Crystal record: Au3CuNi2Sn2 (Amm2)

The starting structure is that of Ni3Sn (P6_3/mmc), with 1/2 of the Ni replaced by Au and 1/6 of the Ni replaced by Cu in one ordered arrangement.

How was it computed?
We optimised the atoms and lattice with plane-wave PBEsol, keeping the symmetry. For comparison we relaxed it with the machine-learned potential PET-OMat-S and r2SCAN.

Computing times, on virtual CPUs of a shared Intel Xeon (Granite Rapids) server
Method | k-points | One run
PBEsol | 10×8×8 | 3.5 min on 2 CPUs
r2SCAN | 10×8×8 | 86 s on 4 CPUs
PET-OMat-S | n/a | under 1 s on 1 CPU
One run is the wall time to compute the 8-atom cell from scratch, at fixed geometry with those k-points, plus any analysis of its bands, orbitals and charges, which differs between methods.

The density of states is a broadened average over interpolated bands, and can be 20% or more from the value at the Fermi level itself. The properties listed below are for a state with no moment on Ni. The k-mesh alone can make changes of about 3% in the density of states, so its trend here is hardly resolved.

Where are the atoms?
Orthorhombic, Amm2 (No. 38), with a = 4.093 Å, b = 5.665 Å, c = 11.225 Å
Ni 4d (0, 0.237, 0.1004)
Cu 2b (1/2, 0, 0.1371)
Sn 2b (1/2, 0, 0.6567), 2a (0, 0, 0.3031)
Au 4e (1/2, 0.248, 0.4388), 2a (0, 0, 0.8247)

What does the calculation predict?
Property | Method and value
Formation energy (eV/atom) | PBEsol gives −0.020, PET-OMat-S gives −0.009, r2SCAN gives 0.044
Volume per atom (Å³) | PBEsol gives 16.27, PET-OMat-S gives 17.21, r2SCAN gives 16.76
Bulk modulus (GPa) | PET-OMat-S gives 95
Density of states at E_F (states/eV per atom) | PBEsol gives 0.48, r2SCAN gives 0.45

It has no band gap in PBEsol.

What is known of its stability?
At 0 K, PET-OMat-S finds no imaginary vibration in a supercell of 64 atoms.